Relaxed structures: Fe3O4

In Fe3O4, every Fe atom was replaced by Al, Co or Ru. Each began in the structure of Fe3O4, and the atoms and the lattice relaxed within its symmetry.

Co3O4 (Fd-3m), relaxed in PBEsol (Quantum ESPRESSO) (doubtful):
{"group": "Fd-3m", "origin": 2, "cell": {"a": 7.924}, "sites": [["Co", "8a", 0.125, 0.125, 0.125], ["Co", "16d", 0, 0, 0.5], ["O", "32e", 0.01, 0.01, 0.74]]}

Ru3O4 (I41/amd), held on the lattice of Fe3O4, spin-polarized, relaxed in PBEsol (Quantum ESPRESSO):
{"group": "I4_1/amd", "origin": 2, "cell": {"a": 5.852, "c": 8.275}, "sites": [["O", "16h", 0, 0.0179, 0.7589], ["Ru", "4b", 0, 0.25, 0.375], ["Ru", "8c", 0, 0, 0]]}
